Relaxed structures: Ag2Ga2SeS3

The Ga and Ag atoms of Ag2Ga2SeS3 were arranged in different patterns on the sites that they share. All patterns used one cell of 16 atoms with 8 of these sites, and the atoms and the lattice relaxed.

Ag2Ga2SeS3 (P1), relaxed in PBEsol (VASP):
16
Lattice="-4.0231 -0.0133 -5.2949 4.0597 0.0577 -5.3342 -0.0709 -8.0828 0.0342" pbc="T T T"
Ga 1.978 -1.005 -7.932
Ag 1.955 -4.898 -7.826
Ag -2.051 -0.892 -7.823
S -0.209 -5.197 -6.602
S 0.117 -0.866 -6.592
Ag 3.824 -7.037 -5.37
Ag -0.182 -3.031 -5.368
Ga -0.068 -7.059 -5.264
Ga 4.009 -2.982 -5.3
Se -2.055 -7.158 -3.913
S 1.793 -6.929 -3.932
Se 2.022 -3.081 -3.949
S -2.213 -2.923 -3.93
Ga 1.924 -5.069 -2.601
S 0.063 -4.93 -1.26
S -0.192 -1.178 -1.304

Ag2Ga2SeS3 (Cm), P1 order with 67% unlike pairs, relaxed in PBEsol (VASP):
{"group": "Cm", "cell": {"a": 7.494, "b": 7.651, "c": 7.105, "beta": 121.83}, "sites": [["Ag", "2a", 0.3569, 0, 0.996], ["Ag", "2a", 0.4061, 0.5, 0.996], ["Ga", "4b", 0.3895, 0.2472, 0.5116], ["S", "2a", 0.2814, 0, 0.2958], ["S", "4b", 0.251, 0.25, 0.7347], ["Se", "2a", 0.2684, 0.5, 0.2697]]}

Ag2Ga2SeS3 (P1), P1 order with 58% unlike pairs, relaxed in PBEsol (VASP):
16
Lattice="-4.0057 0.0097 -5.4266 4.0447 -0.0029 -5.4676 0.0117 -7.9347 0.0068" pbc="T T T"
Ag -0.003 -2.983 -10.821
Ga 2.036 -4.892 -8.06
Ga 2.03 -1.068 -8.069
Ag -1.98 -5.205 -8.01
Ag -1.999 -0.637 -7.974
S 0.129 -4.776 -6.82
S 0.113 -1.218 -6.85
Ag -0.265 -6.976 -5.729
Ga 3.613 -6.946 -5.47
Ga 0.265 -2.986 -5.364
S 1.801 -6.922 -4.267
Se -2.276 -6.944 -4.052
S -1.845 -2.981 -4.049
Se 1.974 -2.934 -3.833
S -0.12 -5.078 -1.328
S -0.138 -0.88 -1.319

Ag2Ga2SeS3 (P1), P1 order with 50% unlike pairs, relaxed in PBEsol (VASP):
16
Lattice="-3.9675 0.0026 -5.6037 4.0119 -0.0025 -5.6526 0.0045 -7.9249 0.0042" pbc="T T T"
Ag 1.962 -4.784 -8.346
Ag 1.961 -1.007 -8.35
S -0.083 -4.951 -6.955
S -0.085 -0.983 -6.958
Ag 3.864 -7.003 -5.696
Ag -3.821 -3.041 -5.726
Ga -0.15 -6.936 -5.497
Ga -0.186 -2.972 -5.531
Se -2.037 -6.87 -4.18
S 1.915 -6.947 -4.175
Se 2.01 -2.984 -4.238
S -1.934 -2.909 -4.228
Ga 1.851 -5.002 -2.705
Ga 1.849 -0.956 -2.709
S 0.05 -5.031 -1.475
S 0.056 -1.028 -1.47
